Relaxed structures: TaMo3Se6Te2

In TaMo3Se6Te2, one Mo atom in 9 (site 2 of 3) was replaced by Sc, V or Sb. All runs used one cell of 36 atoms, in which the atoms and the lattice relaxed.

TaMo3Se6Te2 (P3m1), spin-polarized, relaxed in r2SCAN+rVV10:
{"group": "P3m1", "cell": {"a": 3.398, "c": 26.621}, "sites": [["Mo", "1a", 0, 0, 0.6252], ["Mo", "1b", "1/3", "2/3", 0.3848], ["Mo", "1b", "1/3", "2/3", 0.8681], ["Se", "1a", 0, 0, 0.4452], ["Se", "1a", 0, 0, 0.8069], ["Se", "1a", 0, 0, 0.9292], ["Se", "1b", "1/3", "2/3", 0.1909], ["Se", "1b", "1/3", "2/3", 0.5641], ["Se", "1b", "1/3", "2/3", 0.6863], ["Ta", "1a", 0, 0, 0.129], ["Te", "1a", 0, 0, 0.3148], ["Te", "1b", "1/3", "2/3", 0.0554]]}

TaMo3Se6Te2 (P3m1), spin-polarized, relaxed in rVV10:
{"group": "P3m1", "cell": {"a": 3.452, "c": 26.679}, "sites": [["Mo", "1a", 0, 0, 0.6253], ["Mo", "1b", "1/3", "2/3", 0.3849], ["Mo", "1b", "1/3", "2/3", 0.8679], ["Se", "1a", 0, 0, 0.4462], ["Se", "1a", 0, 0, 0.8058], ["Se", "1a", 0, 0, 0.9299], ["Se", "1b", "1/3", "2/3", 0.1918], ["Se", "1b", "1/3", "2/3", 0.5633], ["Se", "1b", "1/3", "2/3", 0.6874], ["Ta", "1a", 0, 0, 0.129], ["Te", "1a", 0, 0, 0.3138], ["Te", "1b", "1/3", "2/3", 0.0547]]}

Sc substituting for Mo (site 2 of 3) in TaMo3Se6Te2 (P3m1), 1 in 9, spin-polarized, relaxed in r2SCAN+rVV10:
{"group": "P31m", "cell": {"a": 5.963, "c": 26.361}, "sites": [["Mo", "1a", 0, 0, 0.3852], ["Mo", "2b", "1/3", "2/3", 0.3852], ["Mo", "2b", "1/3", "2/3", 0.8678], ["Mo", "3c", 0, 0.3334, 0.6257], ["Sc", "1a", 0, 0, 0.8677], ["Se", "1a", 0, 0, 0.1902], ["Se", "1a", 0, 0, 0.5647], ["Se", "1a", 0, 0, 0.6871], ["Se", "2b", "1/3", "2/3", 0.1903], ["Se", "2b", "1/3", "2/3", 0.5646], ["Se", "2b", "1/3", "2/3", 0.6869], ["Se", "3c", 0, 0.3333, 0.4455], ["Se", "3c", 0, 0.3554, 0.9299], ["Se", "3c", 0, 0.3556, 0.8058], ["Ta", "3c", 0, 0.3334, 0.1284], ["Te", "1a", 0, 0, 0.0547], ["Te", "2b", "1/3", "2/3", 0.0549], ["Te", "3c", 0, 0.3333, 0.3151]]}

Sc substituting for Mo (site 2 of 3) in TaMo3Se6Te2 (P3m1), 1 in 9, spin-polarized, relaxed in rVV10:
{"group": "P31m", "cell": {"a": 6.05, "c": 26.462}, "sites": [["Mo", "1a", 0, 0, 0.6146], ["Mo", "2b", "1/3", "2/3", 0.1326], ["Mo", "2b", "1/3", "2/3", 0.6146], ["Mo", "3c", 0, 0.6666, 0.3743], ["Sc", "1a", 0, 0, 0.1326], ["Se", "1a", 0, 0, 0.312], ["Se", "1a", 0, 0, 0.4361], ["Se", "1a", 0, 0, 0.8088], ["Se", "2b", "1/3", "2/3", 0.3122], ["Se", "2b", "1/3", "2/3", 0.4362], ["Se", "2b", "1/3", "2/3", 0.8087], ["Se", "3c", 0, 0.6458, 0.1954], ["Se", "3c", 0, 0.6461, 0.0696], ["Se", "3c", 0, 0.6667, 0.5534], ["Ta", "3c", 0, 0.6667, 0.8716], ["Te", "1a", 0, 0, 0.9461], ["Te", "2b", "1/3", "2/3", 0.9457], ["Te", "3c", 0, 0.6667, 0.6857]]}

V substituting for Mo (site 2 of 3) in TaMo3Se6Te2 (P3m1), 1 in 9, spin-polarized, relaxed in r2SCAN+rVV10:
{"group": "P31m", "cell": {"a": 5.895, "c": 26.427}, "sites": [["Mo", "1a", 0, 0, 0.3852], ["Mo", "2b", "1/3", "2/3", 0.3852], ["Mo", "2b", "1/3", "2/3", 0.8677], ["Mo", "3c", 0, 0.3334, 0.6266], ["Se", "1a", 0, 0, 0.1899], ["Se", "1a", 0, 0, 0.5652], ["Se", "1a", 0, 0, 0.6881], ["Se", "2b", "1/3", "2/3", 0.1899], ["Se", "2b", "1/3", "2/3", 0.5652], ["Se", "2b", "1/3", "2/3", 0.6882], ["Se", "3c", 0, 0.3273, 0.8076], ["Se", "3c", 0, 0.3274, 0.9279], ["Se", "3c", 0, 0.3333, 0.4459], ["Ta", "3c", 0, 0.3334, 0.1276], ["Te", "1a", 0, 0, 0.0535], ["Te", "2b", "1/3", "2/3", 0.0534], ["Te", "3c", 0, 0.3333, 0.3147], ["V", "1a", 0, 0, 0.8677]]}

V substituting for Mo (site 2 of 3) in TaMo3Se6Te2 (P3m1), 1 in 9, spin-polarized, relaxed in rVV10:
{"group": "P31m", "cell": {"a": 5.986, "c": 26.521}, "sites": [["Mo", "1a", 0, 0, 0.6147], ["Mo", "2b", "1/3", "2/3", 0.1324], ["Mo", "2b", "1/3", "2/3", 0.6147], ["Mo", "3c", 0, 0.6665, 0.3735], ["Se", "1a", 0, 0, 0.3112], ["Se", "1a", 0, 0, 0.4357], ["Se", "1a", 0, 0, 0.8091], ["Se", "2b", "1/3", "2/3", 0.3111], ["Se", "2b", "1/3", "2/3", 0.4357], ["Se", "2b", "1/3", "2/3", 0.8091], ["Se", "3c", 0, 0.6667, 0.5532], ["Se", "3c", 0, 0.6727, 0.0713], ["Se", "3c", 0, 0.6728, 0.1933], ["Ta", "3c", 0, 0.6665, 0.8723], ["Te", "1a", 0, 0, 0.947], ["Te", "2b", "1/3", "2/3", 0.9471], ["Te", "3c", 0, 0.6667, 0.6862], ["V", "1a", 0, 0, 0.1324]]}

Sb substituting for Mo (site 2 of 3) in TaMo3Se6Te2 (P3m1), 1 in 9, spin-polarized, relaxed in r2SCAN+rVV10:
{"group": "P31m", "cell": {"a": 5.992, "c": 26.404}, "sites": [["Mo", "1a", 0, 0, 0.385], ["Mo", "2b", "1/3", "2/3", 0.385], ["Mo", "2b", "1/3", "2/3", 0.8677], ["Mo", "3c", 0, 0.3332, 0.625], ["Sb", "1a", 0, 0, 0.8675], ["Se", "1a", 0, 0, 0.1909], ["Se", "1a", 0, 0, 0.5641], ["Se", "1a", 0, 0, 0.6861], ["Se", "2b", "1/3", "2/3", 0.1909], ["Se", "2b", "1/3", "2/3", 0.5641], ["Se", "2b", "1/3", "2/3", 0.6858], ["Se", "3c", 0, 0.3333, 0.4451], ["Se", "3c", 0, 0.3661, 0.9306], ["Se", "3c", 0, 0.3665, 0.8046], ["Ta", "3c", 0, 0.3332, 0.1295], ["Te", "1a", 0, 0, 0.0561], ["Te", "2b", "1/3", "2/3", 0.0565], ["Te", "3c", 0, 0.3334, 0.3153]]}

Sb substituting for Mo (site 2 of 3) in TaMo3Se6Te2 (P3m1), 1 in 9, spin-polarized, relaxed in rVV10:
{"group": "P31m", "cell": {"a": 6.09, "c": 26.455}, "sites": [["Mo", "1a", 0, 0, 0.6148], ["Mo", "2b", "1/3", "2/3", 0.1323], ["Mo", "2b", "1/3", "2/3", 0.6148], ["Mo", "3c", 0, 0.6669, 0.375], ["Sb", "1a", 0, 0, 0.1326], ["Se", "1a", 0, 0, 0.3128], ["Se", "1a", 0, 0, 0.4367], ["Se", "1a", 0, 0, 0.8083], ["Se", "2b", "1/3", "2/3", 0.3132], ["Se", "2b", "1/3", "2/3", 0.4367], ["Se", "2b", "1/3", "2/3", 0.8083], ["Se", "3c", 0, 0.6296, 0.1967], ["Se", "3c", 0, 0.6299, 0.0681], ["Se", "3c", 0, 0.6667, 0.5539], ["Ta", "3c", 0, 0.6671, 0.8707], ["Te", "1a", 0, 0, 0.9451], ["Te", "2b", "1/3", "2/3", 0.9444], ["Te", "3c", 0, 0.6666, 0.6856]]}
